Relaxed structures: Au2InAl3

In Au2InAl3, one In atom in 4 was replaced by Mg or Ge. All runs used one cell of 24 atoms, in which the atoms and the lattice relaxed.

Au2InAl3 (P-4m2), relaxed in PBEsol (our DFT code):
{"group": "P-4m2", "cell": {"a": 4.335, "c": 6.158}, "sites": [["Al", "1b", 0.5, 0.5, 0], ["Al", "1c", 0.5, 0.5, 0.5], ["Al", "1d", 0, 0, 0.5], ["Au", "2g", 0, 0.5, 0.2696], ["In", "1a", 0, 0, 0]]}

Au2InAl3 (P-4m2), relaxed in vdW-DF3-opt2 (Quantum ESPRESSO):
{"group": "P-4m2", "cell": {"a": 4.361, "c": 6.199}, "sites": [["Al", "1b", 0.5, 0.5, 0], ["Al", "1c", 0.5, 0.5, 0.5], ["Al", "1d", 0, 0, 0.5], ["Au", "2g", 0, 0.5, 0.271], ["In", "1a", 0, 0, 0]]}

Au2InAl3 (P-4m2), relaxed in HSE06 (our DFT code):
{"group": "P-4m2", "cell": {"a": 4.352, "c": 6.175}, "sites": [["Al", "1b", 0.5, 0.5, 0], ["Al", "1c", 0.5, 0.5, 0.5], ["Al", "1d", 0, 0, 0.5], ["Au", "2g", 0, 0.5, 0.2694], ["In", "1a", 0, 0, 0]]}

Au2InAl3 (P-4m2), relaxed in HSEsol (our DFT code):
{"group": "P-4m2", "cell": {"a": 4.32, "c": 6.129}, "sites": [["Al", "1b", 0.5, 0.5, 0], ["Al", "1c", 0.5, 0.5, 0.5], ["Al", "1d", 0, 0, 0.5], ["Au", "2g", 0, 0.5, 0.2685], ["In", "1a", 0, 0, 0]]}

Mg substituting for In in Au2InAl3 (P-4m2), 1 in 4, relaxed in r2SCAN (our DFT code):
{"group": "I-4m2", "cell": {"a": 8.676, "c": 12.306}, "sites": [["Al", "2c", 0, 0.5, 0.25], ["Al", "2d", 0, 0.5, 0.75], ["Al", "4e", 0, 0, 0.2481], ["Al", "8g", 0.2485, 0.2485, 0], ["Al", "8h", 0.2495, 0.2505, 0.25], ["Au", "8i", 0, 0.2468, 0.1327], ["Au", "8i", 0, 0.2494, 0.6351], ["In", "2b", 0, 0, 0.5], ["In", "4f", 0, 0.5, 0], ["Mg", "2a", 0, 0, 0]]}

Mg substituting for In in Au2InAl3 (P-4m2), 1 in 4, relaxed in PBEsol (our DFT code):
{"group": "I-4m2", "cell": {"a": 8.658, "c": 12.279}, "sites": [["Al", "2c", 0, 0.5, 0.25], ["Al", "2d", 0, 0.5, 0.75], ["Al", "4e", 0, 0, 0.2483], ["Al", "8g", 0.2486, 0.2486, 0], ["Al", "8h", 0.2495, 0.2505, 0.25], ["Au", "8i", 0, 0.2471, 0.1328], ["Au", "8i", 0, 0.2495, 0.6349], ["In", "2b", 0, 0, 0.5], ["In", "4f", 0, 0.5, 0.5], ["Mg", "2a", 0, 0, 0]]}

Mg substituting for In in Au2InAl3 (P-4m2), 1 in 4, relaxed in vdW-DF3-opt2 (Quantum ESPRESSO):
{"group": "I-4m2", "cell": {"a": 8.707, "c": 12.354}, "sites": [["Al", "2c", 0, 0.5, 0.25], ["Al", "2d", 0, 0.5, 0.75], ["Al", "4e", 0, 0, 0.248], ["Al", "8g", 0.2484, 0.2484, 0], ["Al", "8h", 0.2493, 0.2507, 0.25], ["Au", "8i", 0, 0.2463, 0.1328], ["Au", "8i", 0, 0.2493, 0.6357], ["In", "2b", 0, 0, 0.5], ["In", "4f", 0, 0.5, 0.5001], ["Mg", "2a", 0, 0, 0]]}

Mg substituting for In in Au2InAl3 (P-4m2), 1 in 4, relaxed in HSE06 (our DFT code):
{"group": "I-4m2", "cell": {"a": 8.689, "c": 12.319}, "sites": [["Al", "2c", 0, 0.5, 0.25], ["Al", "2d", 0, 0.5, 0.75], ["Al", "4e", 0, 0, 0.2484], ["Al", "8g", 0.2486, 0.2486, 0], ["Al", "8h", 0.2497, 0.2503, 0.25], ["Au", "8i", 0, 0.247, 0.1328], ["Au", "8i", 0, 0.2495, 0.6348], ["In", "2b", 0, 0, 0.5], ["In", "4f", 0, 0.5, 0.5], ["Mg", "2a", 0, 0, 0]]}

Mg substituting for In in Au2InAl3 (P-4m2), 1 in 4, relaxed in HSEsol (our DFT code):
{"group": "I-4m2", "cell": {"a": 8.628, "c": 12.23}, "sites": [["Al", "2c", 0, 0.5, 0.25], ["Al", "2d", 0, 0.5, 0.75], ["Al", "4e", 0, 0, 0.2485], ["Al", "8g", 0.2488, 0.2488, 0], ["Al", "8h", 0.2498, 0.2502, 0.25], ["Au", "8i", 0, 0.2473, 0.1326], ["Au", "8i", 0, 0.2495, 0.6343], ["In", "2b", 0, 0, 0.5], ["In", "4f", 0, 0.5, 0.5], ["Mg", "2a", 0, 0, 0]]}

Ge substituting for In in Au2InAl3 (P-4m2), 1 in 4, relaxed in r2SCAN (our DFT code):
{"group": "I-4m2", "cell": {"a": 8.641, "c": 12.309}, "sites": [["Al", "2c", 0, 0.5, 0.25], ["Al", "2d", 0, 0.5, 0.75], ["Al", "4e", 0, 0, 0.2506], ["Al", "8g", 0.2493, 0.2493, 0], ["Al", "8h", 0.2497, 0.2503, 0.75], ["Au", "8i", 0, 0.2448, 0.1319], ["Au", "8i", 0, 0.2502, 0.6347], ["Ge", "2a", 0, 0, 0], ["In", "2b", 0, 0, 0.5], ["In", "4f", 0, 0.5, 0.0003]]}

Ge substituting for In in Au2InAl3 (P-4m2), 1 in 4, relaxed in PBEsol (our DFT code):
{"group": "I-4m2", "cell": {"a": 8.631, "c": 12.268}, "sites": [["Al", "2c", 0, 0.5, 0.25], ["Al", "2d", 0, 0.5, 0.75], ["Al", "4e", 0, 0, 0.2504], ["Al", "8g", 0.2496, 0.2496, 0], ["Al", "8h", 0.25, 0.25, 0.75], ["Au", "8i", 0, 0.2451, 0.1316], ["Au", "8i", 0, 0.2501, 0.6347], ["Ge", "2a", 0, 0, 0], ["In", "2b", 0, 0, 0.5], ["In", "4f", 0, 0.5, 0.0001]]}

Ge substituting for In in Au2InAl3 (P-4m2), 1 in 4, relaxed in vdW-DF3-opt2 (Quantum ESPRESSO):
{"group": "I-4m2", "cell": {"a": 8.702, "c": 12.335}, "sites": [["Al", "2c", 0, 0.5, 0.25], ["Al", "2d", 0, 0.5, 0.75], ["Al", "4e", 0, 0, 0.25], ["Al", "8g", 0.2492, 0.2492, 0], ["Al", "8h", 0.25, 0.25, 0.25], ["Au", "8i", 0, 0.2464, 0.1331], ["Au", "8i", 0, 0.2502, 0.6356], ["Ge", "2a", 0, 0, 0], ["In", "2b", 0, 0, 0.5], ["In", "4f", 0, 0.5, 0.5001]]}

Ge substituting for In in Au2InAl3 (P-4m2), 1 in 4, relaxed in HSE06 (our DFT code):
{"group": "I-4m2", "cell": {"a": 8.644, "c": 12.33}, "sites": [["Al", "2c", 0, 0.5, 0.25], ["Al", "2d", 0, 0.5, 0.75], ["Al", "4e", 0, 0, 0.2509], ["Al", "8g", 0.2493, 0.2493, 0], ["Al", "8h", 0.2497, 0.2503, 0.75], ["Au", "8i", 0, 0.2444, 0.1316], ["Au", "8i", 0, 0.2504, 0.6343], ["Ge", "2a", 0, 0, 0], ["In", "2b", 0, 0, 0.5], ["In", "4f", 0, 0.5, 0.0005]]}

Ge substituting for In in Au2InAl3 (P-4m2), 1 in 4, relaxed in HSEsol (our DFT code):
{"group": "I-4m2", "cell": {"a": 8.582, "c": 12.24}, "sites": [["Al", "2c", 0, 0.5, 0.25], ["Al", "2d", 0, 0.5, 0.75], ["Al", "4e", 0, 0, 0.251], ["Al", "8g", 0.2495, 0.2495, 0], ["Al", "8h", 0.2498, 0.2502, 0.75], ["Au", "8i", 0, 0.2442, 0.1311], ["Au", "8i", 0, 0.2504, 0.6339], ["Ge", "2a", 0, 0, 0], ["In", "2b", 0, 0, 0.5], ["In", "4f", 0, 0.5, 0.0006]]}
